Relaxed structures: Ga2AlP2As

In Ga2AlP2As, every P atom was replaced by N or Sb. Each began in the structure of Ga2AlP2As, and the atoms and the lattice relaxed within its symmetry.

Ga2AlSb2As (P3m1), relaxed in PBE:
{"group": "P3m1", "cell": {"a": 4.289, "c": 20.99}, "sites": [["Al", "1b", "1/3", "2/3", 0.6632], ["Al", "1c", "2/3", "1/3", 0.8369], ["As", "1a", 0, 0, 0.6285], ["As", "1c", "2/3", "1/3", 0.9552], ["Ga", "1a", 0, 0, 0.5095], ["Ga", "1a", 0, 0, 0.9905], ["Ga", "1b", "1/3", "2/3", 0.1637], ["Ga", "1c", "2/3", "1/3", 0.3367], ["Sb", "1a", 0, 0, 0.1189], ["Sb", "1b", "1/3", "2/3", 0.2915], ["Sb", "1b", "1/3", "2/3", 0.7913], ["Sb", "1c", "2/3", "1/3", 0.4641]]}
